Relaxed structures: Sc2AlN3

In Sc2AlN3, every Al atom was replaced by Ga, Y or In. Each began in the structure of Sc2AlN3, and the atoms and the lattice relaxed within its symmetry.

Sc2GaN3 (P-3m1), relaxed in PBEsol:
{"group": "P-3m1", "cell": {"a": 3.124, "c": 14.988}, "sites": [["Ga", "2d", "1/3", "2/3", 0.8364], ["N", "2c", 0, 0, 0.2423], ["N", "2d", "1/3", "2/3", 0.0847], ["N", "2d", "1/3", "2/3", 0.5865], ["Sc", "1a", 0, 0, 0], ["Sc", "1b", 0, 0, 0.5], ["Sc", "2d", "1/3", "2/3", 0.3267]]}

Sc2InN3 (P-3m1), relaxed in PBEsol:
{"group": "P-3m1", "cell": {"a": 3.218, "c": 15.539}, "sites": [["In", "2d", "1/3", "2/3", 0.8323], ["N", "2c", 0, 0, 0.2558], ["N", "2d", "1/3", "2/3", 0.0794], ["N", "2d", "1/3", "2/3", 0.5823], ["Sc", "1a", 0, 0, 0], ["Sc", "1b", 0, 0, 0.5], ["Sc", "2d", "1/3", "2/3", 0.3349]]}

Sc2GaN3 (P-3m1), held on the lattice of Sc2AlN3, relaxed in PBEsol:
{"group": "P-3m1", "cell": {"a": 3.075, "c": 14.951}, "sites": [["Ga", "2d", "1/3", "2/3", 0.8364], ["N", "2c", 0, 0, 0.242], ["N", "2d", "1/3", "2/3", 0.0849], ["N", "2d", "1/3", "2/3", 0.5865], ["Sc", "1a", 0, 0, 0], ["Sc", "1b", 0, 0, 0.5], ["Sc", "2d", "1/3", "2/3", 0.3267]]}
